Relaxed structures from a DFT study of 2H-WS2 (P63/mmc) with Nb on 12.5% of the W sites (2.3×10²¹ cm⁻³); bulk layered crystal, periodic array of neutral dopants, at the undoped r2SCAN+rVV10 lattice

They can include metastable forms, forms that only their symmetry keeps from distorting, and reference structures, such as a clean host or a free molecule. Many lattices were held, and may come from another functional.

A doped cell (NbW7S16), relaxed in r2SCAN+rVV10 on the undoped crystal's lattice:
{"group": "P-6m2", "cell": {"a": 6.341, "c": 12.494}, "sites": [["Nb", "1b", 0, 0, 0.5], ["S", "2g", 0, 0, 0.1253], ["S", "2h", "1/3", "2/3", 0.376], ["S", "6n", 0.3381, 0.1691, 0.374], ["S", "6n", 0.5, 0.0001, 0.1253], ["W", "1c", "1/3", "2/3", 0], ["W", "3j", 0.3334, 0.1667, 0], ["W", "3k", 0.5009, 0.0017, 0.5]]}
